Relaxed structures: BaVO3

In BaVO3, every O atom was replaced by S or Se. Each began in the structure of BaVO3, and the atoms and the lattice relaxed within its symmetry.

BaVSe3 (Pm-3m), spin-polarized, unstable to distortion according to a learned potential, relaxed in PBEsol (GPAW):
{"group": "Pm-3m", "cell": {"a": 4.928}, "sites": [["Ba", "1a", 0, 0, 0], ["Se", "3c", 0, 0.5, 0.5], ["V", "1b", 0.5, 0.5, 0.5]]}
